Relaxed structures: W2Ag2CuAl3

In W2Ag2CuAl3, one W atom in 8 (next to 4 Ag, 4 Al and 4 Cu) was replaced by Ti, V or Zr. All runs used one cell of 32 atoms, in which the atoms and the lattice relaxed.

Ti substituting for W (next to 4 Ag, 4 Al and 4 Cu) in W2Ag2CuAl3 (P4mm), 1 in 8, relaxed in r2SCAN:
{"group": "I4mm", "cell": {"a": 7.598, "c": 16.859}, "sites": [["Ag", "8d", 0, 0.2502, 0.8788], ["Ag", "8d", 0, 0.2511, 0.3781], ["Al", "2a", 0, 0, 0.2501], ["Al", "2a", 0, 0, 0.7497], ["Al", "4b", 0, 0.5, 0.2491], ["Al", "8d", 0, 0.249, 0.1205], ["Al", "8d", 0, 0.253, 0.6219], ["Cu", "8c", 0.2499, 0.2499, 0.0007], ["Ti", "2a", 0, 0, 0.4991], ["W", "2a", 0, 0, 0.0077], ["W", "4b", 0, 0.5, 0.0081], ["W", "8c", 0.2496, 0.2496, 0.2447]]}

Ti substituting for W (next to 4 Ag, 4 Al and 4 Cu) in W2Ag2CuAl3 (P4mm), 1 in 8, relaxed in PBEsol:
{"group": "I4mm", "cell": {"a": 7.579, "c": 16.746}, "sites": [["Ag", "8d", 0, 0.2502, 0.8786], ["Ag", "8d", 0, 0.251, 0.3781], ["Al", "2a", 0, 0, 0.253], ["Al", "2a", 0, 0, 0.7527], ["Al", "4b", 0, 0.5, 0.2519], ["Al", "8d", 0, 0.2491, 0.1203], ["Al", "8d", 0, 0.2527, 0.6214], ["Cu", "8c", 0.2497, 0.2497, 0.9996], ["Ti", "2a", 0, 0, 0.4984], ["W", "2a", 0, 0, 0.0063], ["W", "4b", 0, 0.5, 0.0067], ["W", "8c", 0.2496, 0.2496, 0.245]]}

V substituting for W (next to 4 Ag, 4 Al and 4 Cu) in W2Ag2CuAl3 (P4mm), 1 in 8, spin-polarized, relaxed in r2SCAN:
{"group": "I4mm", "cell": {"a": 7.602, "c": 16.804}, "sites": [["Ag", "8d", 0, 0.25, 0.3789], ["Ag", "8d", 0, 0.2504, 0.8782], ["Al", "2a", 0, 0, 0.2502], ["Al", "2a", 0, 0, 0.7487], ["Al", "4b", 0, 0.5, 0.2507], ["Al", "8d", 0, 0.2495, 0.1206], ["Al", "8d", 0, 0.2535, 0.6213], ["Cu", "8c", 0.2491, 0.2491, 0.0007], ["V", "2a", 0, 0, 0.5044], ["W", "2a", 0, 0, 0.0071], ["W", "4b", 0, 0.5, 0.0069], ["W", "8c", 0.2494, 0.2494, 0.7438]]}

V substituting for W (next to 4 Ag, 4 Al and 4 Cu) in W2Ag2CuAl3 (P4mm), 1 in 8, spin-polarized, relaxed in PBEsol:
{"group": "I4mm", "cell": {"a": 7.578, "c": 16.672}, "sites": [["Ag", "8d", 0, 0.2496, 0.3791], ["Ag", "8d", 0, 0.2504, 0.8782], ["Al", "2a", 0, 0, 0.2532], ["Al", "2a", 0, 0, 0.752], ["Al", "4b", 0, 0.5, 0.2529], ["Al", "8d", 0, 0.2496, 0.1203], ["Al", "8d", 0, 0.252, 0.6203], ["Cu", "8c", 0.2496, 0.2496, 0.4998], ["V", "2a", 0, 0, 0.503], ["W", "2a", 0, 0, 0.0056], ["W", "4b", 0, 0.5, 0.0057], ["W", "8c", 0.2497, 0.2497, 0.7447]]}

Zr substituting for W (next to 4 Ag, 4 Al and 4 Cu) in W2Ag2CuAl3 (P4mm), 1 in 8, relaxed in r2SCAN:
{"group": "I4mm", "cell": {"a": 7.615, "c": 17.014}, "sites": [["Ag", "8d", 0, 0.2491, 0.8796], ["Ag", "8d", 0, 0.2552, 0.375], ["Al", "2a", 0, 0, 0.2504], ["Al", "2a", 0, 0, 0.7506], ["Al", "4b", 0, 0.5, 0.2482], ["Al", "8d", 0, 0.2487, 0.1211], ["Al", "8d", 0, 0.2547, 0.6238], ["Cu", "8c", 0.2445, 0.2445, 0.0006], ["W", "2a", 0, 0, 0.0092], ["W", "4b", 0, 0.5, 0.0093], ["W", "8c", 0.2499, 0.2499, 0.2447], ["Zr", "2a", 0, 0, 0.4961]]}

Zr substituting for W (next to 4 Ag, 4 Al and 4 Cu) in W2Ag2CuAl3 (P4mm), 1 in 8, relaxed in PBEsol:
{"group": "I4mm", "cell": {"a": 7.595, "c": 16.888}, "sites": [["Ag", "8d", 0, 0.2493, 0.8792], ["Ag", "8d", 0, 0.2548, 0.3752], ["Al", "2a", 0, 0, 0.2533], ["Al", "2a", 0, 0, 0.7537], ["Al", "4b", 0, 0.5, 0.2511], ["Al", "8d", 0, 0.2487, 0.1209], ["Al", "8d", 0, 0.2546, 0.6236], ["Cu", "8c", 0.2448, 0.2448, 0.9988], ["W", "2a", 0, 0, 0.0076], ["W", "4b", 0, 0.5, 0.0078], ["W", "8c", 0.2498, 0.2498, 0.2452], ["Zr", "2a", 0, 0, 0.496]]}
